Computed properties of B12P6As3BiSb2 (Pm)

B12P6As3BiSb2 was modelled from B4P2AsSb (Pmm2; itself made from B2PAs by substitution) by replacing 33.3% of the Sb by Bi in an ordered pattern.

Structure relaxed by r2SCAN in the program VASP. Also run on that structure: the hybrid HSE06@PBE (GPAW). Relaxed separately: PBEsol (VASP).

Computing times, on virtual CPUs of a shared AMD EPYC server
Method | k-points | One run
r2SCAN (VASP) | 6×5×4 | not given
r2SCAN (GPAW) | 6×5×4 | 12 min on 8 CPUs
PBEsol (VASP) | 6×5×4 | not given
HSE06@PBE (GPAW) | 3×3×2 | 3.8 min on 4 CPUs
One run is the wall time to compute the 24-atom cell from scratch, at fixed geometry with those k-points, plus any analysis of its bands, orbitals and charges, which differs between methods.

Spin-orbit coupling is left out of the properties listed below, though the crystal holds Bi. The formation energy's elemental references include orthorhombic P.

The crystal is monoclinic, Pm (No. 6), with a = 5.880 Å, b = 6.766 Å, c = 8.294 Å, β = 90.4°. Its sites are B 1a (0.833, 0, 0.082), 1a (0.502, 0, 0.749), 1a (0.168, 0, 0.417), 2c (0.313, 0.228, 0.094), 2c (0.985, 0.235, 0.758), 2c (0.651, 0.234, 0.423), 1b (0.873, 1/2, 0.070), 1b (0.532, 1/2, 0.728), 1b (0.197, 1/2, 0.401); P 2c (0, 0.242, 0.000), 2c (0.668, 0.242, 0.665), 2c (0.332, 0.242, 0.334); As 1a (0.497, 0, 0.002), 1a (0.164, 0, 0.669), 1a (0.831, 0, 0.334); Bi 1b (0.500, 1/2, 0.000); Sb 1b (0.169, 1/2, 0.665), 1b (0.835, 1/2, 0.333).

Property | r2SCAN | HSE06@PBE | PBEsol
Band gap (eV) | 0.69 | 1.15 | 0.38
Formation energy (eV/atom) | −0.048 | n/a | −0.001
Volume per atom (Å³) | 13.75 | n/a | 13.62
Harmonic-mean electron mass (m_e) | 0.298 | n/a | 0.268

In r2SCAN the gap is indirect. The tight-binding model GFN1-xTB disagrees on the harmonic-mean electron mass, giving 0.520 m_e.

At 0 K, the machine-learned potential PET-OMAD-S finds no imaginary vibration at the zone centre.